Relaxed structures: YSc4N5

In YSc4N5, every Sc atom was replaced by Al or In. Each began in the structure of YSc4N5, and the atoms and the lattice relaxed within its symmetry.

YSc4N5 (I4/mmm), relaxed in AM05 (SIESTA):
{"group": "I4/mmm", "cell": {"a": 3.234, "c": 22.751}, "sites": [["N", "2b", 0, 0, 0.5], ["N", "4e", 0, 0, 0.105], ["N", "4e", 0, 0, 0.2989], ["Sc", "4e", 0, 0, 0.2014], ["Sc", "4e", 0, 0, 0.3954], ["Y", "2a", 0, 0, 0]]}

YAl4N5 (I4/mmm), unstable to distortion according to a learned potential, relaxed in PBEsol (our DFT code):
{"group": "I4/mmm", "cell": {"a": 3.087, "c": 20.746}, "sites": [["Al", "4e", 0, 0, 0.204], ["Al", "4e", 0, 0, 0.3902], ["N", "2b", 0, 0, 0.5], ["N", "4e", 0, 0, 0.1115], ["N", "4e", 0, 0, 0.2968], ["Y", "2a", 0, 0, 0]]}

YAl4N5 (I4/mmm), unstable to distortion according to a learned potential, relaxed in AM05 (SIESTA):
{"group": "I4/mmm", "cell": {"a": 3.085, "c": 20.857}, "sites": [["Al", "4e", 0, 0, 0.2039], ["Al", "4e", 0, 0, 0.3906], ["N", "2b", 0, 0, 0.5], ["N", "4e", 0, 0, 0.111], ["N", "4e", 0, 0, 0.297], ["Y", "2a", 0, 0, 0]]}

YIn4N5 (I4/mmm), relaxed in PBEsol (our DFT code):
{"group": "I4/mmm", "cell": {"a": 3.342, "c": 23.203}, "sites": [["In", "4e", 0, 0, 0.2007], ["In", "4e", 0, 0, 0.3978], ["N", "2b", 0, 0, 0.5], ["N", "4e", 0, 0, 0.1031], ["N", "4e", 0, 0, 0.2996], ["Y", "2a", 0, 0, 0]]}

YIn4N5 (I4/mmm), relaxed in AM05 (SIESTA):
{"group": "I4/mmm", "cell": {"a": 3.361, "c": 23.352}, "sites": [["In", "4e", 0, 0, 0.2005], ["In", "4e", 0, 0, 0.3979], ["N", "2b", 0, 0, 0.5], ["N", "4e", 0, 0, 0.1027], ["N", "4e", 0, 0, 0.2996], ["Y", "2a", 0, 0, 0]]}

YIn4N5 (I4/mmm), held on the lattice of YSc4N5, relaxed in r2SCAN (our DFT code):
{"group": "I4/mmm", "cell": {"a": 3.254, "c": 22.875}, "sites": [["In", "4e", 0, 0, 0.2009], ["In", "4e", 0, 0, 0.3979], ["N", "2b", 0, 0, 0.5], ["N", "4e", 0, 0, 0.1031], ["N", "4e", 0, 0, 0.2996], ["Y", "2a", 0, 0, 0]]}

YIn4N5 (I4/mmm), held on the lattice of YSc4N5, relaxed in PBEsol (our DFT code):
{"group": "I4/mmm", "cell": {"a": 3.229, "c": 22.714}, "sites": [["In", "4e", 0, 0, 0.2007], ["In", "4e", 0, 0, 0.3984], ["N", "2b", 0, 0, 0.5], ["N", "4e", 0, 0, 0.1028], ["N", "4e", 0, 0, 0.2997], ["Y", "2a", 0, 0, 0]]}

YIn4N5 (I4/mmm), held on the lattice of YSc4N5, relaxed in AM05 (SIESTA):
{"group": "I4/mmm", "cell": {"a": 3.234, "c": 22.754}, "sites": [["In", "4e", 0, 0, 0.2006], ["In", "4e", 0, 0, 0.3985], ["N", "2b", 0, 0, 0.5], ["N", "4e", 0, 0, 0.1025], ["N", "4e", 0, 0, 0.2998], ["Y", "2a", 0, 0, 0]]}
